Relaxed structures: BaHfTi2O7

In BaHfTi2O7, every Ti atom was replaced by V, Cr or Sn. Each began in the structure of BaHfTi2O7, and the atoms and the lattice relaxed within its symmetry.

BaHfV2O7 (Imma), spin-polarized, unstable to distortion according to a learned potential, relaxed in PBEsol:
{"group": "Imma", "cell": {"a": 6.885, "b": 7.287, "c": 10.475}, "sites": [["Ba", "4c", 0.25, 0.25, 0.25], ["Hf", "4b", 0, 0, 0.5], ["O", "4e", 0, 0.25, 0.0489], ["O", "4e", 0, 0.25, 0.4247], ["O", "4e", 0, 0.25, 0.7319], ["O", "16j", 0.2412, 0.0577, 0.8844], ["V", "4a", 0, 0, 0], ["V", "4d", 0.25, 0.25, 0.75]]}

BaHfCr2O7 (Imma), spin-polarized, relaxed in PBEsol:
{"group": "Imma", "cell": {"a": 6.753, "b": 7.266, "c": 10.494}, "sites": [["Ba", "4c", 0.25, 0.25, 0.25], ["Cr", "4a", 0, 0, 0], ["Cr", "4d", 0.25, 0.25, 0.75], ["Hf", "4b", 0, 0, 0.5], ["O", "4e", 0, 0.25, 0.0522], ["O", "4e", 0, 0.25, 0.4254], ["O", "4e", 0, 0.25, 0.7262], ["O", "16j", 0.2352, 0.057, 0.8854]]}

BaHfSn2O7 (Imma), unstable to distortion according to a learned potential, relaxed in PBEsol:
{"group": "Imma", "cell": {"a": 7.189, "b": 7.505, "c": 10.821}, "sites": [["Ba", "4c", 0.25, 0.25, 0.25], ["Hf", "4b", 0, 0, 0.5], ["O", "4e", 0, 0.25, 0.0702], ["O", "4e", 0, 0.25, 0.4232], ["O", "4e", 0, 0.25, 0.6751], ["O", "16j", 0.2334, 0.0487, 0.8862], ["Sn", "4a", 0, 0, 0], ["Sn", "4d", 0.25, 0.25, 0.75]]}

BaHfSn2O7 (Imma), held on the lattice of BaHfTi2O7, relaxed in r2SCAN:
{"group": "Imma", "cell": {"a": 6.894, "b": 7.394, "c": 10.633}, "sites": [["Ba", "4c", 0.25, 0.25, 0.25], ["Hf", "4b", 0, 0, 0.5], ["O", "4e", 0, 0.25, 0.0663], ["O", "4e", 0, 0.25, 0.4233], ["O", "4e", 0, 0.25, 0.67], ["O", "16j", 0.2314, 0.0477, 0.8842], ["Sn", "4a", 0, 0, 0], ["Sn", "4d", 0.25, 0.25, 0.75]]}

BaHfSn2O7 (Imma), held on the lattice of BaHfTi2O7, relaxed in PBEsol:
{"group": "Imma", "cell": {"a": 6.876, "b": 7.358, "c": 10.55}, "sites": [["Ba", "4c", 0.25, 0.25, 0.25], ["Hf", "4b", 0, 0, 0.5], ["O", "4e", 0, 0.25, 0.0682], ["O", "4e", 0, 0.25, 0.421], ["O", "4e", 0, 0.25, 0.6654], ["O", "16j", 0.2324, 0.0463, 0.8839], ["Sn", "4a", 0, 0, 0], ["Sn", "4d", 0.25, 0.25, 0.75]]}
